Crystal record: Zr3Zn (Pmm2)

Zr3Zn was modelled from Ti3Zn (Pmm2; itself made from Ti by substitution) by replacing Ti by Zr.

How was it computed?
PBEsol: plane-wave DFT (VASP), gave the structure
PBE: plane-wave DFT (GPAW), relaxed for itself

Computing times, on virtual CPUs of a shared server
Method | k-points | One run
PBEsol (VASP) | 13×8×7 | not given
PBE (GPAW) | 13×8×7 | 8.3 min on 2 CPUs
revTPSS (VASP) | 13×8×7 | not given
One run is the wall time to compute the 4-atom cell from scratch, at fixed geometry with those k-points, plus any analysis of its bands, orbitals and charges, which differs between methods.

The density of states is a broadened average over interpolated bands, and can be 20% or more from the value at the Fermi level itself. The Fermi velocity is from interpolated bands, which at times puts it 10 to 20% too low.

Where are the atoms?
The crystal is orthorhombic (Pmm2). Its primitive cell in extended XYZ format, in Å:
4
Lattice="-3.0594 0 0 0 -5.0064 0 0 0 5.2811" pbc="T T T"
Zr -1.53 -2.503 3.629
Zr 0 -2.503 0.917
Zr -1.53 0 1.646
Zn 0 0 4.37

What does the calculation predict?
Property | Method and value
Formation energy (eV/atom) | PBEsol gives −0.033, PBE gives −0.026
Volume per atom (Å³) | PBEsol gives 20.22, PBE gives 21.07
Density of states at E_F (states/eV per atom) | PBEsol gives 1.03, PBE gives 1.08
Highest phonon at Γ (cm⁻¹) | PBEsol gives 182
Mean Fermi velocity (10⁵ m/s) | PBEsol gives 2.3, PBE gives 2.2

It has no band gap in PBEsol, and the states at the Fermi level are mainly Zr d. With 17×10×10 k-points in place of 13×8×7, PBEsol gives a mean Fermi velocity of 2.5 × 10⁵ m/s. The machine-learned potential MACE-MPA-0 has no result, as its cell changes shape by over a third as it relaxes.

What is known of its stability?
At 0 K, PBEsol finds it unstable against strain, though local-orbital PBE in the program SIESTA finds no imaginary vibration at the zone centre.